Relaxed structures: ZrPdCuIn

The Cu and Pd atoms of ZrPdCuIn were arranged in different patterns on the sites that they share. All patterns used one cell of 16 atoms with 8 of these sites, and the atoms and the lattice relaxed.

ZrPdCuIn (P42/mmc), relaxed in r2SCAN (VASP):
{"group": "P4_2/mmc", "cell": {"a": 4.621, "c": 6.444}, "sites": [["Cu", "2f", 0.5, 0.5, 0.25], ["In", "2d", 0, 0.5, 0.5], ["Pd", "2e", 0, 0, 0.25], ["Zr", "2c", 0, 0.5, 0]]}

ZrPdCuIn (P42/mmc), relaxed in PBEsol (GPAW):
{"group": "P4_2/mmc", "cell": {"a": 4.584, "c": 6.385}, "sites": [["Cu", "2f", 0.5, 0.5, 0.25], ["In", "2d", 0, 0.5, 0.5], ["Pd", "2e", 0, 0, 0.25], ["Zr", "2c", 0, 0.5, 0]]}

ZrPdCuIn (P-43m), relaxed in PBEsol (GPAW):
{"group": "P-43m", "cell": {"a": 6.439}, "sites": [["Cu", "1b", 0.5, 0.5, 0.5], ["Cu", "3c", 0, 0.5, 0.5], ["In", "4e", 0.2556, 0.2556, 0.2556], ["Pd", "1a", 0, 0, 0], ["Pd", "3d", 0, 0, 0.5], ["Zr", "4e", 0.2527, 0.2527, 0.7473]]}

ZrPdCuIn (P4/nmm), relaxed in r2SCAN (VASP):
{"group": "P4/nmm", "origin": 2, "cell": {"a": 4.562, "c": 6.568}, "sites": [["Cu", "2b", 0.25, 0.75, 0.5], ["In", "2c", 0.25, 0.25, 0.739], ["Pd", "2a", 0.25, 0.75, 0], ["Zr", "2c", 0.25, 0.25, 0.2562]]}

ZrPdCuIn (P4/nmm), relaxed in PBEsol (GPAW):
{"group": "P4/nmm", "origin": 2, "cell": {"a": 4.523, "c": 6.516}, "sites": [["Cu", "2b", 0.25, 0.75, 0.5], ["In", "2c", 0.25, 0.25, 0.7393], ["Pd", "2a", 0.25, 0.75, 0], ["Zr", "2c", 0.25, 0.25, 0.2562]]}
